Relaxed structures: YAl3N4

Films of YAl3N4 with (010) faces were cut to different thicknesses. Each has the bulk's composition, and bare surfaces. Indices refer to the conventional cell of the ordered crystal (Cm). The in-plane lattice was held at the bulk's, and all atoms relaxed.

The (010) surface of YAl3N4 (Cm), 4.9 Å film, relaxed in PBE (GPAW):
24
Lattice="10.4879 0.0047 0 -0.052 5.7691 0 0 0 16.2918" pbc="T T F"
Y 7.947 4.671 6.235
N 3.383 0.867 6.356
N 8.517 1.017 6.559
N 5.869 4.797 6.605
N 0.581 4.95 6.641
Al 5.152 0.662 6.747
Al 2.436 5.101 6.716
Al 10.311 0.855 6.804
N 5.775 1.913 8.146
Al 7.861 1.877 8.146
N 0.498 2.01 8.146
Y 2.743 2.028 8.146
N 8.527 3.705 8.146
Al 5.285 3.891 8.146
Al 10.43 3.875 8.146
N 3.27 4.151 8.146
Al 5.152 0.662 9.545
Al 10.311 0.855 9.487
Al 2.436 5.101 9.576
N 8.517 1.017 9.733
N 5.869 4.797 9.687
N 0.581 4.95 9.651
N 3.383 0.867 9.935
Y 7.947 4.671 10.057

The (010) surface of YAl3N4 (Cm), 6.6 Å film, relaxed in PBE (GPAW):
32
Lattice="10.4879 0.0047 0 -0.052 5.7691 0 0 0 17.9376" pbc="T T F"
Y 7.94 4.682 6.127
N 3.381 0.847 6.381
N 8.522 0.947 6.628
N 5.894 4.854 6.631
N 0.613 4.927 6.729
Al 5.143 0.701 6.804
Al 2.452 5.084 6.781
Al 10.299 0.783 6.971
N 8.553 3.7 7.983
Al 7.849 1.944 8.077
N 5.775 1.962 8.122
Al 10.441 3.809 8.12
Al 5.207 3.908 8.061
N 3.259 4.105 8.149
N 0.488 1.96 8.215
Y 2.706 1.978 8.155
N 5.706 4.847 9.722
Al 5.223 0.922 9.818
N 8.529 1.223 9.788
N 0.505 4.844 9.816
Y 7.924 4.865 9.783
Al 10.477 1.026 9.877
Al 2.579 4.827 9.861
N 3.335 0.814 9.955
Al 5.029 3.665 10.967
Al 10.361 3.588 11.134
N 5.883 2.045 11.209
Al 7.722 2.202 11.157
N 0.676 1.967 11.306
N 3.252 3.829 11.31
N 8.599 3.734 11.557
Y 2.722 1.795 11.811

The (010) surface of YAl3N4 (Cm), 8.2 Å film, relaxed in PBE (GPAW):
40
Lattice="10.4879 0.0047 0 -0.052 5.7691 0 0 0 19.5835" pbc="T T F"
Y 7.926 4.654 6.142
N 3.449 0.793 6.289
N 8.506 0.936 6.63
N 5.906 4.802 6.714
N 0.642 4.95 6.731
Al 2.484 5.068 6.75
Al 5.185 0.661 6.827
Al 10.283 0.786 6.955
Y 2.693 1.983 7.978
N 8.562 3.687 7.982
Al 7.843 1.93 8.103
Al 10.441 3.849 8.149
N 5.786 1.94 8.162
N 0.478 1.985 8.202
Al 5.205 3.884 8.167
N 3.251 4.093 8.162
N 3.327 0.895 9.792
Al 5.233 0.92 9.792
Al 10.388 1.079 9.792
N 8.451 1.208 9.792
N 5.671 4.795 9.792
Y 7.9 4.797 9.792
N 0.471 4.874 9.792
Al 2.582 4.911 9.792
N 5.786 1.94 11.421
N 0.478 1.985 11.381
Al 10.441 3.849 11.434
Al 5.205 3.884 11.417
N 3.251 4.093 11.421
Al 7.843 1.93 11.481
Y 2.693 1.983 11.606
N 8.562 3.687 11.601
Al 10.283 0.786 12.629
Al 5.185 0.661 12.757
Al 2.484 5.068 12.834
N 5.906 4.802 12.87
N 0.642 4.95 12.852
N 8.506 0.936 12.954
N 3.449 0.793 13.294
Y 7.926 4.654 13.441
